Relaxed structures: Sc4InN5

Shear strain was applied to Sc4InN5 between [0001] and [1-100]. The strain is the decrease of the right angle between them, in hundredths of a radian. Indices refer to the conventional cell of the ordered crystal (R-3m). On the cubic axes of the simpler crystal in which Sc and In aren't told apart, [0001] is of the type <111> and [1-100] is of the type <211>. Only the atoms relaxed in the strained cells.

Sc4InN5 (R-3m), +1.12% shear strain between [0001] and [1-100], relaxed in PBEsol (VASP):
{"group": "C2/m", "cell": {"a": 5.539, "b": 3.198, "c": 13.06, "beta": 97.49}, "sites": [["In", "2d", 0, 0.5, 0.5], ["N", "2a", 0, 0, 0], ["N", "4i", 0.1016, 0.5, 0.8015], ["N", "4i", 0.2041, 0, 0.6062], ["Sc", "4i", 0.0976, 0, 0.2982], ["Sc", "4i", 0.1991, 0.5, 0.0992]]}

Sc4InN5 (R-3m), +2.25% shear strain between [0001] and [1-100], relaxed in PBEsol (VASP):
{"group": "C2/m", "cell": {"a": 5.54, "b": 3.198, "c": 13.04, "beta": 96.85}, "sites": [["In", "2d", 0, 0.5, 0.5], ["N", "2a", 0, 0, 0], ["N", "4i", 0.1029, 0.5, 0.8015], ["N", "4i", 0.2063, 0, 0.6062], ["Sc", "4i", 0.0958, 0, 0.2982], ["Sc", "4i", 0.1985, 0.5, 0.0992]]}

Sc4InN5 (R-3m), +3.38% shear strain between [0001] and [1-100], relaxed in PBEsol (VASP):
{"group": "C2/m", "cell": {"a": 5.54, "b": 3.198, "c": 13.02, "beta": 96.21}, "sites": [["In", "2d", 0, 0.5, 0.5], ["N", "2a", 0, 0, 0], ["N", "4i", 0.1041, 0.5, 0.8016], ["N", "4i", 0.2085, 0, 0.6063], ["Sc", "4i", 0.0938, 0, 0.2981], ["Sc", "4i", 0.1978, 0.5, 0.0992]]}
